AuCuSn3 (P-1)

The starting structure is a calculated one from the Alexandria database (agm003714094).

PBEsol: plane-wave DFT (our DFT code), gave the structure
PET-OMat-S: machine-learned potential, relaxed for itself

Computing times, on virtual CPUs of a shared AMD EPYC server
Method | k-points | One run
PBEsol (our DFT code) | 8×4×4 | 80 s on 1 CPU
r2SCAN (VASP) | 8×4×4 | not given
MVS (VASP) | 8×4×4 | not given
HSE06 (our DFT code) | 8×4×4 | 4 min on 6 CPUs
HSEsol (our DFT code) | 8×4×4 | 4.6 min on 6 CPUs
PET-OMat-S | n/a | under 1 s on 1 CPU
One run is the wall time to compute the 10-atom cell from scratch, at fixed geometry with those k-points, plus any analysis of its bands, orbitals and charges, which differs between methods.

The relaxed crystal lies within 0.1 Å of the higher symmetry C2/m. In a test of crystals so near a higher symmetry, about one in twenty had stopped over 1 meV per atom short of its minimum. PBEsol: This metal's shear constants change too much with the k-mesh or smearing to give. The density of states is a broadened average over interpolated bands, and can be 20% or more from the value at the Fermi level itself.

Triclinic, P-1 (No. 2), with a = 3.983 Å, b = 7.163 Å, c = 7.691 Å, α = 89.0°, β = 89.9°, γ = 74.1°
Cu 2i (0.204, 0.594, 0.062)
Sn 2i (0.052, 0.893, 0.291), 2i (0.239, 0.521, 0.693), 2i (0.401, 0.194, 0.080)
Au 2i (0.398, 0.207, 0.454)

Formation energy (eV/atom): PBEsol gives −0.074, PET-OMat-S gives −0.050
Volume per atom (Å³): PBEsol gives 21.10, PET-OMat-S gives 22.21
Bulk modulus (GPa): PBEsol gives 79, PET-OMat-S gives 61
Density of states at E_F (states/eV per atom): PBEsol gives 0.42
Highest phonon at Γ (cm⁻¹): PBEsol gives 179, PET-OMat-S gives 164

It has no band gap in PBEsol. It has none in HSE06 or HSEsol either.

At 0 K, PBEsol finds no imaginary vibration at the zone centre.